Relaxed structures: Sr2MgAu3Ga4

One point defect at a time was put into Sr2MgAu3Ga4: Au vacancy (5-fold site); Mg interstitial. The perfect cell has 30 atoms. Its lattice was held, and the atoms relaxed.

Sr2MgAu3Ga4 (P-4m2), relaxed in PBEsol:
{"group": "P-4m2", "cell": {"a": 4.39, "c": 11.025}, "sites": [["Au", "1b", 0.5, 0.5, 0], ["Au", "2g", 0, 0.5, 0.372], ["Ga", "1c", 0.5, 0.5, 0.5], ["Ga", "1d", 0, 0, 0.5], ["Ga", "2g", 0, 0.5, 0.1407], ["Mg", "1a", 0, 0, 0], ["Sr", "2g", 0, 0.5, 0.7433]]}

A neutral Au vacancy (5-fold site) in Sr2MgAu3Ga4 (P-4m2), 30-atom cell, relaxed in PBEsol:
29
Lattice="4.39 4.39 0 4.39 -8.78 0 0 0 -11.0246" pbc="T T T"
Au 6.518 -2.159 -11.016
Au 2.262 2.159 -11.016
Ga 6.585 -4.39 -9.52
Ga 2.22 -0.026 -9.439
Ga 6.56 0.026 -9.439
Sr 4.39 -6.585 -8.313
Sr 4.396 -2.193 -8.107
Sr 4.384 2.193 -8.107
Au 6.585 -4.39 -6.951
Au 2.241 -4.432 -6.881
Au 2.149 0.042 -6.881
Ga 2.195 -2.195 -5.501
Ga 4.39 0 -5.505
Ga 4.36 -8.503 -5.405
Ga 6.317 -6.556 -5.416
Ga 4.42 -4.667 -5.405
Ga 6.853 -2.224 -5.416
Au 4.501 -2.312 -4.255
Au 4.279 2.312 -4.255
Sr 2.212 -4.4 -2.888
Sr 2.178 0.01 -2.888
Sr 6.585 -4.39 -2.786
Ga 4.373 -2.144 -1.684
Ga 4.407 2.144 -1.684
Ga 4.39 -6.585 -1.393
Mg 4.337 -4.247 -0.011
Au 2.195 -2.195 -0.046
Mg 4.39 0 -0.027
Mg 4.443 4.247 -0.011

A neutral Mg interstitial in Sr2MgAu3Ga4 (P-4m2), 30-atom cell, relaxed in PBEsol:
31
Lattice="4.39 4.39 0 4.39 -8.78 0 0 0 -11.0246" pbc="T T T"
Au 6.577 -2.278 -10.986
Mg 4.376 -4.455 -10.91
Mg 4.342 2.076 -10.292
Ga 6.72 -4.543 -9.479
Ga 2.213 -0.067 -9.522
Ga 6.444 0.026 -9.47
Sr 4.38 -6.662 -8.215
Sr 4.405 -2.253 -8.206
Sr 4.409 2.146 -7.546
Au 2.233 -4.464 -6.925
Au 6.559 -4.446 -6.933
Au 2.204 -0.056 -6.931
Ga 6.595 -2.264 -5.555
Ga 4.39 -8.732 -5.494
Ga 6.472 -6.65 -5.492
Ga 4.398 -4.464 -5.533
Ga 2.317 -2.252 -5.489
Ga 4.401 -0.172 -5.5
Au 4.395 2.132 -4.275
Au 4.338 -6.615 -4.103
Au 4.456 -2.303 -4.121
Sr 6.616 -4.508 -2.884
Sr 2.206 -0.058 -2.874
Sr 6.553 -0.036 -2.904
Ga 4.418 2.121 -1.783
Ga 4.233 -6.436 -1.657
Ga 4.502 -2.516 -1.676
Mg 4.382 -8.563 -0.187
Mg 4.431 -0.42 -0.199
Au 6.289 -6.615 -0.105
Au 2.421 -2.279 -0.12
